Monoclinic Cu2MgGeS2Se2 from first principles

This crystal was modelled from Cu2CdGeS2Se2 (C2) by replacing Cd by Mg.

VASP relaxed the cell in HSE06, with PBE PAW potentials (Mg, S, Cu, Ge_d, Se), a 500 eV cutoff, Gaussian smearing of 0.02 eV, 25% exact exchange screened at 0.2 1/Å, and energies, forces and stresses corrected to twice the k-points along each axis by r2SCAN's change. A copy was also relaxed with r2SCAN (VASP) and the machine-learned potential MACE-MPA-0.

Computing times, on virtual CPUs of a shared Intel Xeon server
Method | k-points | One run
HSE06 (VASP) | 3×3×3 | not given
r2SCAN (VASP) | 6×6×6 | not given
TASK (GPAW) | 6×6×6 | 6.7 min on 2 CPUs
HSE12 (VASP) | 3×3×3 | not given
MACE-MPA-0 | n/a | under 1 s on 1 CPU
One run is the wall time to compute the 8-atom cell from scratch, at fixed geometry with those k-points, plus any analysis of its bands, orbitals and charges, which differs between methods. Semilocal runs correct the energies, forces and stresses of HSE06 (VASP) for a coarse k-mesh, and a single run's time leaves them out.

The formation energy's elemental references include the S8 molecule. The HSE06 k-mesh is coarse, which can put its gap about 0.05 eV off.

The crystal is monoclinic (C2). Its primitive cell in extended XYZ format, in Å:
8
Lattice="6.0586 -2.791 0.0085 6.0586 2.791 0.0085 -2.5387 0 4.9853" pbc="T T T"
S 6.579 -1.463 1.967
S 3 -1.463 3.035
Cu 2.326 0.009 1.391
Cu 7.252 0.009 3.612
Ge 4.789 -2.713 2.501
Se 5.463 1.519 4.325
Se 4.116 1.519 0.678
Mg 6.059 -0.054 0.009

Property | HSE06 | r2SCAN | MACE-MPA-0
Band gap (eV) | 1.71 | 0.80 | n/a
Formation energy (eV/atom) | −0.673 | −0.659 | −0.547
Volume per atom (Å³) | 21.09 | 20.84 | 21.50
Bulk modulus (GPa) | n/a | n/a | 62
Harmonic-mean electron mass (m_e) | n/a | 0.162 | n/a

In HSE06 the gap is direct; the valence edge is mainly Cu d and Se p. TASK in the program GPAW disagrees on the harmonic-mean electron mass, giving 0.284 m_e. Local-orbital LDA in the program GPAW disagrees on the band gap, giving 0.32 eV.

At 0 K, MACE-MPA-0 finds no imaginary vibration in a supercell of 64 atoms.